Relaxed structures: MgSiO3

In MgSiO3, one Si atom in 14 was replaced by Be or Pd. All runs used one cell of 70 atoms, in which the atoms and the lattice relaxed.

Be substituting for Si in MgSiO3 (R-3), 1 in 14, spin-polarized, relaxed in HSE06:
{"group": "R3", "cell": {"a": 12.515, "c": 13.586}, "sites": [["Be", "3a", 0, 0, 0.603], ["Mg", "3a", 0, 0, 0.14], ["Mg", "3a", 0, 0, 0.8575], ["Mg", "9b", 0.045, 0.806, 0.808], ["Mg", "9b", 0.046, 0.8089, 0.5278], ["Mg", "9b", 0.1418, 0.4279, 0.1395], ["Mg", "9b", 0.1433, 0.4281, 0.8605], ["O", "9b", 0.0031, 0.3515, 0.4068], ["O", "9b", 0.018, 0.6825, 0.9266], ["O", "9b", 0.0246, 0.135, 0.7533], ["O", "9b", 0.0341, 0.4784, 0.927], ["O", "9b", 0.0456, 0.4603, 0.261], ["O", "9b", 0.049, 0.1603, 0.0743], ["O", "9b", 0.0631, 0.1404, 0.4075], ["O", "9b", 0.0649, 0.4907, 0.5945], ["O", "9b", 0.1261, 0.7474, 0.0734], ["O", "9b", 0.1274, 0.0969, 0.2605], ["O", "9b", 0.1431, 0.7784, 0.4054], ["O", "9b", 0.1439, 0.0765, 0.5911], ["O", "9b", 0.1575, 0.7593, 0.741], ["O", "9b", 0.1597, 0.1111, 0.9281], ["Si", "3a", 0, 0, 0.3418], ["Si", "9b", 0.0471, 0.8096, 0.3251], ["Si", "9b", 0.0482, 0.8103, 0.0092], ["Si", "9b", 0.1436, 0.4282, 0.6589], ["Si", "9b", 0.1448, 0.4289, 0.3399]]}

Be substituting for Si in MgSiO3 (R-3), 1 in 14, spin-polarized, relaxed in PBEsol:
{"group": "R3", "cell": {"a": 12.578, "c": 13.593}, "sites": [["Be", "3a", 0, 0, 0.3932], ["Mg", "3a", 0, 0, 0.1468], ["Mg", "3a", 0, 0, 0.8602], ["Mg", "9b", 0.0472, 0.2382, 0.5263], ["Mg", "9b", 0.0479, 0.2379, 0.8062], ["Mg", "9b", 0.14, 0.712, 0.8597], ["Mg", "9b", 0.1423, 0.7128, 0.1384], ["O", "9b", 0.002, 0.6505, 0.4071], ["O", "9b", 0.0168, 0.3349, 0.9266], ["O", "9b", 0.0304, 0.9032, 0.7399], ["O", "9b", 0.0306, 0.5546, 0.9271], ["O", "9b", 0.0453, 0.5857, 0.2596], ["O", "9b", 0.048, 0.8889, 0.0728], ["O", "9b", 0.0652, 0.5739, 0.5921], ["O", "9b", 0.0671, 0.9234, 0.4084], ["O", "9b", 0.1266, 0.3786, 0.0729], ["O", "9b", 0.1374, 0.0254, 0.2468], ["O", "9b", 0.1404, 0.0633, 0.5919], ["O", "9b", 0.1449, 0.367, 0.4066], ["O", "9b", 0.1571, 0.398, 0.7394], ["O", "9b", 0.1601, 0.0489, 0.9256], ["Si", "3a", 0, 0, 0.6577], ["Si", "9b", 0.0485, 0.2369, 0.3254], ["Si", "9b", 0.049, 0.238, 0.0086], ["Si", "9b", 0.143, 0.714, 0.3418], ["Si", "9b", 0.1436, 0.7147, 0.6574]]}

Be substituting for Si in MgSiO3 (R-3), 1 in 14, spin-polarized, relaxed in r2SCAN:
{"group": "R3", "cell": {"a": 12.537, "c": 13.573}, "sites": [["Be", "3a", 0, 0, 0.3969], ["Mg", "3a", 0, 0, 0.1454], ["Mg", "3a", 0, 0, 0.8596], ["Mg", "9b", 0.0473, 0.2387, 0.5262], ["Mg", "9b", 0.0482, 0.2382, 0.8067], ["Mg", "9b", 0.1396, 0.7119, 0.8586], ["Mg", "9b", 0.1422, 0.7128, 0.1392], ["O", "9b", 0.0021, 0.6509, 0.4069], ["O", "9b", 0.0171, 0.3356, 0.9266], ["O", "9b", 0.0307, 0.9031, 0.7397], ["O", "9b", 0.0311, 0.5549, 0.9275], ["O", "9b", 0.0454, 0.5856, 0.2597], ["O", "9b", 0.0483, 0.8891, 0.0724], ["O", "9b", 0.0649, 0.574, 0.5923], ["O", "9b", 0.067, 0.9232, 0.4085], ["O", "9b", 0.1269, 0.3788, 0.0727], ["O", "9b", 0.1372, 0.0255, 0.2466], ["O", "9b", 0.1403, 0.0629, 0.5921], ["O", "9b", 0.145, 0.3674, 0.4065], ["O", "9b", 0.157, 0.3978, 0.7391], ["O", "9b", 0.1599, 0.0489, 0.9257], ["Si", "3a", 0, 0, 0.6577], ["Si", "9b", 0.0488, 0.2382, 0.0085], ["Si", "9b", 0.0489, 0.2372, 0.3258], ["Si", "9b", 0.143, 0.7139, 0.3419], ["Si", "9b", 0.1437, 0.7148, 0.6571]]}

Pd substituting for Si in MgSiO3 (R-3), 1 in 14, relaxed in HSE06:
{"group": "R3", "cell": {"a": 12.577, "c": 13.579}, "sites": [["Mg", "3a", 0, 0, 0.1404], ["Mg", "3a", 0, 0, 0.862], ["Mg", "9b", 0.0469, 0.8063, 0.8062], ["Mg", "9b", 0.0509, 0.8094, 0.5269], ["Mg", "9b", 0.1435, 0.428, 0.8597], ["Mg", "9b", 0.1446, 0.4285, 0.1386], ["O", "9b", 0.0152, 0.3347, 0.7396], ["O", "9b", 0.018, 0.6823, 0.9263], ["O", "9b", 0.0312, 0.1382, 0.7436], ["O", "9b", 0.0385, 0.4802, 0.9283], ["O", "9b", 0.044, 0.4558, 0.2597], ["O", "9b", 0.0497, 0.159, 0.0724], ["O", "9b", 0.0638, 0.1398, 0.4084], ["O", "9b", 0.0654, 0.4926, 0.5929], ["O", "9b", 0.1244, 0.7469, 0.0729], ["O", "9b", 0.1276, 0.0961, 0.261], ["O", "9b", 0.1439, 0.781, 0.4074], ["O", "9b", 0.1578, 0.0879, 0.5908], ["O", "9b", 0.1592, 0.7602, 0.7393], ["O", "9b", 0.1607, 0.1108, 0.9258], ["Pd", "3a", 0, 0, 0.6589], ["Si", "3a", 0, 0, 0.3431], ["Si", "9b", 0.0461, 0.8097, 0.3253], ["Si", "9b", 0.0473, 0.8096, 0.0079], ["Si", "9b", 0.1383, 0.4218, 0.3412], ["Si", "9b", 0.1429, 0.4299, 0.6576]]}

Pd substituting for Si in MgSiO3 (R-3), 1 in 14, relaxed in PBEsol:
{"group": "R3", "cell": {"a": 12.638, "c": 13.602}, "sites": [["Mg", "3a", 0, 0, 0.1403], ["Mg", "3a", 0, 0, 0.8611], ["Mg", "9b", 0.0466, 0.806, 0.806], ["Mg", "9b", 0.0509, 0.8096, 0.5272], ["Mg", "9b", 0.1436, 0.428, 0.8596], ["Mg", "9b", 0.1444, 0.4285, 0.1385], ["O", "9b", 0.0154, 0.3349, 0.74], ["O", "9b", 0.0181, 0.6824, 0.9259], ["O", "9b", 0.0311, 0.1386, 0.7443], ["O", "9b", 0.0383, 0.4801, 0.9278], ["O", "9b", 0.044, 0.4557, 0.2592], ["O", "9b", 0.0495, 0.159, 0.0727], ["O", "9b", 0.064, 0.1398, 0.4089], ["O", "9b", 0.0654, 0.4927, 0.5924], ["O", "9b", 0.1244, 0.7469, 0.0734], ["O", "9b", 0.1275, 0.0959, 0.2606], ["O", "9b", 0.1438, 0.7812, 0.408], ["O", "9b", 0.1586, 0.0883, 0.5908], ["O", "9b", 0.1593, 0.7602, 0.7397], ["O", "9b", 0.1607, 0.111, 0.9252], ["Pd", "3a", 0, 0, 0.6587], ["Si", "3a", 0, 0, 0.3434], ["Si", "9b", 0.046, 0.8097, 0.3251], ["Si", "9b", 0.0473, 0.8097, 0.0081], ["Si", "9b", 0.1383, 0.4218, 0.3416], ["Si", "9b", 0.1431, 0.4299, 0.6572]]}

Pd substituting for Si in MgSiO3 (R-3), 1 in 14, relaxed in r2SCAN:
{"group": "R3", "cell": {"a": 12.601, "c": 13.577}, "sites": [["Mg", "3a", 0, 0, 0.1391], ["Mg", "3a", 0, 0, 0.8591], ["Mg", "9b", 0.0489, 0.2386, 0.8076], ["Mg", "9b", 0.0494, 0.2384, 0.5277], ["Mg", "9b", 0.1394, 0.7134, 0.8601], ["Mg", "9b", 0.1428, 0.7175, 0.1402], ["O", "9b", 0.0015, 0.3484, 0.5936], ["O", "9b", 0.0024, 0.6512, 0.4073], ["O", "9b", 0.0296, 0.5524, 0.9257], ["O", "9b", 0.0317, 0.904, 0.7391], ["O", "9b", 0.0441, 0.5862, 0.2602], ["O", "9b", 0.0498, 0.8893, 0.0745], ["O", "9b", 0.0655, 0.5732, 0.5938], ["O", "9b", 0.0704, 0.9113, 0.4094], ["O", "9b", 0.1226, 0.3773, 0.0739], ["O", "9b", 0.139, 0.0312, 0.2557], ["O", "9b", 0.1397, 0.0636, 0.5913], ["O", "9b", 0.1468, 0.3722, 0.4052], ["O", "9b", 0.1588, 0.0496, 0.9274], ["O", "9b", 0.1591, 0.3985, 0.7407], ["Pd", "3a", 0, 0, 0.3416], ["Si", "3a", 0, 0, 0.6564], ["Si", "9b", 0.0464, 0.2367, 0.0096], ["Si", "9b", 0.05, 0.2451, 0.325], ["Si", "9b", 0.143, 0.7126, 0.3418], ["Si", "9b", 0.1431, 0.714, 0.6584]]}
